Relaxed structures: Nb5WC3

One point defect at a time was put into Nb5WC3: Nb-on-W antisite; C interstitial. The perfect cell has 36 atoms. Its lattice was held, and the atoms relaxed.

Nb5WC3 (P3m1), relaxed in PBEsol:
{"group": "P3m1", "cell": {"a": 3.101, "c": 14.643}, "sites": [["C", "1c", "2/3", "1/3", 0.0007], ["C", "1c", "2/3", "1/3", 0.3388], ["C", "1c", "2/3", "1/3", 0.6627], ["Nb", "1a", 0, 0, 0.0853], ["Nb", "1a", 0, 0, 0.7468], ["Nb", "1b", "1/3", "2/3", 0.2545], ["Nb", "1b", "1/3", "2/3", 0.5781], ["Nb", "1b", "1/3", "2/3", 0.9164], ["W", "1a", 0, 0, 0.4167]]}

A neutral Nb-on-W antisite in Nb5WC3 (P3m1), 36-atom cell, relaxed in r2SCAN:
{"group": "P3m1", "cell": {"a": 6.243, "c": 14.738}, "sites": [["C", "1c", "2/3", "1/3", 0.3365], ["C", "1c", "2/3", "1/3", 0.6615], ["C", "1c", "2/3", "1/3", 0.9993], ["C", "3d", 0.1666, 0.3333, 0.9994], ["C", "3d", 0.1669, 0.3337, 0.3366], ["C", "3d", 0.1683, 0.3366, 0.6625], ["Nb", "1a", 0, 0, 0.2523], ["Nb", "1a", 0, 0, 0.581], ["Nb", "1a", 0, 0, 0.9147], ["Nb", "1b", "1/3", "2/3", 0.0838], ["Nb", "1b", "1/3", "2/3", 0.4226], ["Nb", "1b", "1/3", "2/3", 0.7472], ["Nb", "3d", 0.0006, 0.5003, 0.2523], ["Nb", "3d", 0.3332, 0.1666, 0.7463], ["Nb", "3d", 0.3333, 0.1667, 0.0838], ["Nb", "3d", 0.3347, 0.1673, 0.4206], ["Nb", "3d", 0.5001, 0.0002, 0.9148], ["W", "3d", 0.5, 0.0001, 0.5839]]}

A neutral Nb-on-W antisite in Nb5WC3 (P3m1), 36-atom cell, relaxed in PBEsol:
{"group": "P3m1", "cell": {"a": 6.201, "c": 14.643}, "sites": [["C", "1a", 0, 0, 0.3362], ["C", "1a", 0, 0, 0.6619], ["C", "1a", 0, 0, 0.9994], ["C", "3d", 0, 0.5, 0.9994], ["C", "3d", 0.5002, 0.0004, 0.3364], ["C", "3d", 0.5015, 0.003, 0.6628], ["Nb", "1b", "1/3", "2/3", 0.2524], ["Nb", "1b", "1/3", "2/3", 0.5812], ["Nb", "1b", "1/3", "2/3", 0.915], ["Nb", "1c", "2/3", "1/3", 0.0836], ["Nb", "1c", "2/3", "1/3", 0.4222], ["Nb", "1c", "2/3", "1/3", 0.7473], ["Nb", "3d", 0.166, 0.3319, 0.4203], ["Nb", "3d", 0.1667, 0.3334, 0.0837], ["Nb", "3d", 0.1668, 0.3335, 0.7464], ["Nb", "3d", 0.3332, 0.1666, 0.915], ["Nb", "3d", 0.3339, 0.167, 0.2523], ["W", "3d", 0.3333, 0.1667, 0.584]]}

A neutral C interstitial in Nb5WC3 (P3m1), 36-atom cell, relaxed in r2SCAN:
{"group": "P3m1", "cell": {"a": 6.243, "c": 14.738}, "sites": [["C", "1a", 0, 0, 0.1683], ["C", "1a", 0, 0, 0.3467], ["C", "1a", 0, 0, 0.6608], ["C", "1a", 0, 0, 0.9894], ["C", "3d", 0.003, 0.5015, 0.339], ["C", "3d", 0.5, 0, 0.6609], ["C", "3d", 0.5016, 0.0031, 0.9978], ["Nb", "1b", "1/3", "2/3", 0.2527], ["Nb", "1b", "1/3", "2/3", 0.9148], ["Nb", "1c", "2/3", "1/3", 0.0841], ["Nb", "1c", "2/3", "1/3", 0.4226], ["Nb", "1c", "2/3", "1/3", 0.7448], ["Nb", "3d", 0.1637, 0.3274, 0.081], ["Nb", "3d", 0.1668, 0.3336, 0.7451], ["Nb", "3d", 0.1675, 0.3351, 0.4241], ["Nb", "3d", 0.3276, 0.1638, 0.256], ["Nb", "3d", 0.3356, 0.1678, 0.9127], ["W", "1b", "1/3", "2/3", 0.5839], ["W", "3d", 0.3336, 0.1668, 0.5836]]}

A neutral C interstitial in Nb5WC3 (P3m1), 36-atom cell, relaxed in PBEsol:
{"group": "P3m1", "cell": {"a": 6.201, "c": 14.643}, "sites": [["C", "1a", 0, 0, 0.1681], ["C", "1a", 0, 0, 0.3458], ["C", "1a", 0, 0, 0.6613], ["C", "1a", 0, 0, 0.9901], ["C", "3d", 0.0034, 0.5017, 0.3387], ["C", "3d", 0.5, 0, 0.6614], ["C", "3d", 0.5017, 0.0035, 0.9979], ["Nb", "1b", "1/3", "2/3", 0.2528], ["Nb", "1b", "1/3", "2/3", 0.9152], ["Nb", "1c", "2/3", "1/3", 0.0838], ["Nb", "1c", "2/3", "1/3", 0.4219], ["Nb", "1c", "2/3", "1/3", 0.7449], ["Nb", "3d", 0.1639, 0.3277, 0.0806], ["Nb", "3d", 0.1667, 0.3335, 0.7452], ["Nb", "3d", 0.1676, 0.3352, 0.4236], ["Nb", "3d", 0.3279, 0.164, 0.256], ["Nb", "3d", 0.3358, 0.1679, 0.913], ["W", "1b", "1/3", "2/3", 0.5841], ["W", "3d", 0.3335, 0.1668, 0.5838]]}
